Relaxed structures: MgZnSiO4

One point defect at a time was put into MgZnSiO4: Mg vacancy; Si vacancy; Zn vacancy. The perfect cell has 28 atoms. Its lattice was held, and the atoms relaxed.

A neutral Mg vacancy in MgZnSiO4 (Imma), 28-atom cell, spin-polarized, relaxed in PBEsol (VASP):
{"group": "P2/m", "cell": {"a": 5.786, "b": 5.704, "c": 8.113, "beta": 90.0}, "sites": [["Mg", "1c", 0, 0, 0.5], ["Mg", "1e", 0.5, 0.5, 0], ["Mg", "1g", 0.5, 0, 0.5], ["O", "2m", 0.0257, 0, 0.2448], ["O", "2m", 0.497, 0, 0.248], ["O", "2n", 0.0184, 0.5, 0.2681], ["O", "2n", 0.4889, 0.5, 0.2591], ["O", "4o", 0.2519, 0.2578, 0.4979], ["O", "4o", 0.2639, 0.2342, 0.0083], ["Si", "2m", 0.2627, 0, 0.1252], ["Si", "2n", 0.2554, 0.5, 0.3822], ["Zn", "4o", 0.229, 0.2558, 0.7631]]}

A neutral Si vacancy in MgZnSiO4 (Imma), 28-atom cell, spin-polarized, relaxed in PBEsol (VASP):
27
Lattice="-5.7043 0 0 0 -5.7859 0 0 0 8.1128" pbc="T T T"
O -4.328 -1.446 0.067
O -1.376 -1.446 0.067
Si 0 -1.446 1.021
O -2.852 -5.586 1.922
O -2.852 -3.093 1.922
Zn -4.308 -4.339 1.994
Zn -1.396 -4.339 1.994
O 0 -2.826 1.985
O 0 -0.067 1.985
Mg 0 -5.71 4.109
O -4.236 -4.339 4.119
O -1.468 -4.339 4.119
Mg 0 -2.969 4.109
O -4.518 -1.446 4.201
O -1.186 -1.446 4.201
Si -2.852 -4.339 5.02
O -2.852 -5.705 6.011
O -2.852 -2.974 6.011
Zn -4.304 -1.446 6.1
Zn -1.4 -1.446 6.1
O 0 -5.698 6.173
O 0 -2.981 6.173
Si 0 -4.339 7.107
O -4.337 -4.339 8.004
O -1.367 -4.339 8.004
Mg -2.852 -5.753 8.062
Mg -2.852 -2.926 8.062

A neutral Zn vacancy in MgZnSiO4 (Imma), 28-atom cell, spin-polarized, relaxed in PBEsol (VASP):
{"group": "P2/m", "cell": {"a": 5.704, "b": 5.786, "c": 8.113, "beta": 90.0}, "sites": [["Mg", "4o", 0.2298, 0.2549, 0.7614], ["O", "2m", 0.0212, 0, 0.2434], ["O", "2m", 0.4946, 0, 0.7509], ["O", "2n", 0.017, 0.5, 0.2682], ["O", "2n", 0.4986, 0.5, 0.2605], ["O", "4o", 0.2529, 0.2631, 0.4982], ["O", "4o", 0.2653, 0.2315, 0.0111], ["Si", "2m", 0.2668, 0, 0.1308], ["Si", "2n", 0.2571, 0.5, 0.3767], ["Zn", "1c", 0, 0, 0.5], ["Zn", "1e", 0.5, 0.5, 0], ["Zn", "1g", 0.5, 0, 0.5]]}
